Relaxed structures: NiPdSi2

Biaxial strain was applied to NiPdSi2 in the (100) plane. Positive strain is tensile. Indices refer to the conventional cell of the ordered crystal (P21). The atoms and the rest of the lattice relaxed, so that the only stress is the imposed one.

NiPdSi2 (P21), +1.5% biaxial strain in the (100) plane, relaxed in r2SCAN (VASP):
{"group": "P2_1", "cell": {"a": 4.395, "b": 4.955, "c": 4.734, "beta": 92.69}, "sites": [["Ni", "2a", 0.1307, 0.3328, 0.8073], ["Pd", "2a", 0.3811, 0.1459, 0.3182], ["Si", "2a", 0.1026, 0.8699, 0.6871], ["Si", "2a", 0.3652, 0.6514, 0.1535]]}

NiPdSi2 (P21), +1.5% biaxial strain in the (100) plane, relaxed in PBEsol (VASP):
{"group": "P2_1", "cell": {"a": 4.404, "b": 4.933, "c": 4.71, "beta": 92.61}, "sites": [["Ni", "2a", 0.1305, 0.3353, 0.8082], ["Pd", "2a", 0.3816, 0.1454, 0.3182], ["Si", "2a", 0.1025, 0.8673, 0.6846], ["Si", "2a", 0.3669, 0.652, 0.1564]]}

NiPdSi2 (P21), +3% biaxial strain in the (100) plane, relaxed in r2SCAN (VASP):
{"group": "P2_1", "cell": {"a": 4.309, "b": 5.028, "c": 4.804, "beta": 92.77}, "sites": [["Ni", "2a", 0.1369, 0.3255, 0.787], ["Pd", "2a", 0.3718, 0.1534, 0.293], ["Si", "2a", 0.1161, 0.8741, 0.6719], ["Si", "2a", 0.357, 0.647, 0.1566]]}

NiPdSi2 (P21), +3% biaxial strain in the (100) plane, relaxed in PBEsol (VASP):
{"group": "P2_1", "cell": {"a": 4.324, "b": 5.006, "c": 4.78, "beta": 92.72}, "sites": [["Ni", "2a", 0.1365, 0.3294, 0.792], ["Pd", "2a", 0.3727, 0.1505, 0.2981], ["Si", "2a", 0.1142, 0.8715, 0.6742], ["Si", "2a", 0.3601, 0.6486, 0.1584]]}

NiPdSi2 (P21), +4.5% biaxial strain in the (100) plane, relaxed in r2SCAN (VASP) (doubtful):
{"group": "P2_1", "cell": {"a": 4.225, "b": 5.101, "c": 4.874, "beta": 92.76}, "sites": [["Ni", "2a", 0.1474, 0.3202, 0.7725], ["Pd", "2a", 0.3601, 0.1588, 0.2766], ["Si", "2a", 0.1316, 0.879, 0.6545], ["Si", "2a", 0.3432, 0.642, 0.1493]]}

NiPdSi2 (P21), +4.5% biaxial strain in the (100) plane, relaxed in PBEsol (VASP):
{"group": "P2_1", "cell": {"a": 4.24, "b": 5.078, "c": 4.85, "beta": 92.79}, "sites": [["Ni", "2a", 0.1467, 0.3232, 0.7774], ["Pd", "2a", 0.3608, 0.156, 0.2799], ["Si", "2a", 0.1298, 0.8766, 0.6574], ["Si", "2a", 0.347, 0.6442, 0.1521]]}

NiPdSi2 (P21), +4.5% biaxial strain in the (100) plane, other dimensions held, relaxed in r2SCAN (VASP):
{"group": "P2_1", "cell": {"a": 4.473, "b": 5.101, "c": 4.874, "beta": 92.58}, "sites": [["Ni", "2a", 0.1351, 0.3188, 0.7848], ["Pd", "2a", 0.3741, 0.159, 0.292], ["Si", "2a", 0.1117, 0.8707, 0.6679], ["Si", "2a", 0.3578, 0.6515, 0.1538]]}

NiPdSi2 (P21), +4.5% biaxial strain in the (100) plane, other dimensions held, relaxed in PBEsol (VASP):
{"group": "P2_1", "cell": {"a": 4.483, "b": 5.078, "c": 4.85, "beta": 92.45}, "sites": [["Ni", "2a", 0.1349, 0.3251, 0.7934], ["Pd", "2a", 0.3746, 0.1531, 0.3007], ["Si", "2a", 0.1091, 0.8684, 0.6716], ["Si", "2a", 0.3623, 0.6534, 0.1549]]}
